Relaxed structures: CoRhCl6

Hydrostatic pressure was applied to CoRhCl6. The atoms and the lattice relaxed at each pressure.

CoRhCl6 (R-3), spin-polarized, relaxed in rMS-RPBEl (VASP):
{"group": "R-3", "cell": {"a": 6.144, "c": 16.113}, "sites": [["Cl", "18f", 0.0099, 0.65, 0.2494], ["Co", "3a", 0, 0, 0], ["Rh", "3b", 0, 0, 0.5]]}

CoRhCl6 (R-3), at 3 GPa, spin-polarized, relaxed in r2SCAN (VASP):
{"group": "R-3", "cell": {"a": 5.811, "c": 15.69}, "sites": [["Cl", "18f", 0.001, 0.3386, 0.0833], ["Co", "3a", 0, 0, 0], ["Rh", "3b", 0, 0, 0.5]]}

CoRhCl6 (R-3), at 3 GPa, spin-polarized, relaxed in PBEsol (VASP) (doubtful):
{"group": "R-3", "cell": {"a": 5.554, "c": 15.536}, "sites": [["Cl", "18f", 0.0001, 0.6571, 0.5853], ["Co", "3a", 0, 0, 0], ["Rh", "3b", 0, 0, 0.5]]}

CoRhCl6 (R-3), at 3 GPa, spin-polarized, relaxed in rMS-RPBEl (VASP):
{"group": "R-3", "cell": {"a": 5.935, "c": 15.856}, "sites": [["Cl", "18f", 0.0028, 0.3256, 0.583], ["Co", "3a", 0, 0, 0], ["Rh", "3b", 0, 0, 0.5]]}

CoRhCl6 (R-3), at 6 GPa, spin-polarized, relaxed in r2SCAN (VASP) (doubtful: the run may have ended in a false, metastable or unconverged electronic or spin state):
{"group": "R-3", "cell": {"a": 5.721, "c": 15.501}, "sites": [["Cl", "18f", 0.004, 0.3281, 0.2501], ["Co", "3a", 0, 0, 0], ["Rh", "3b", 0, 0, 0.5]]}

CoRhCl6 (R-3), at 6 GPa, spin-polarized, relaxed in PBEsol (VASP) (doubtful):
{"group": "R-3", "cell": {"a": 5.479, "c": 15.412}, "sites": [["Cl", "18f", 0.0045, 0.6564, 0.4147], ["Co", "3a", 0, 0, 0], ["Rh", "3b", 0, 0, 0.5]]}

CoRhCl6 (R-3), at 6 GPa, spin-polarized, relaxed in rMS-RPBEl (VASP) (doubtful):
{"group": "R-3", "cell": {"a": 5.771, "c": 15.735}, "sites": [["Cl", "18f", 0, 0.6632, 0.0835], ["Co", "3a", 0, 0, 0], ["Rh", "3b", 0, 0, 0.5]]}

CoRhCl6 (R-3), at 12 GPa, spin-polarized, relaxed in r2SCAN (VASP):
{"group": "R-3", "cell": {"a": 5.459, "c": 15.307}, "sites": [["Cl", "18f", 0.0069, 0.6563, 0.4148], ["Co", "3a", 0, 0, 0], ["Rh", "3b", 0, 0, 0.5]]}

CoRhCl6 (R-3), at 12 GPa, spin-polarized, relaxed in PBEsol (VASP):
{"group": "R-3", "cell": {"a": 5.371, "c": 15.174}, "sites": [["Cl", "18f", 0.0106, 0.6555, 0.4147], ["Co", "3a", 0, 0, 0], ["Rh", "3b", 0, 0, 0.5]]}
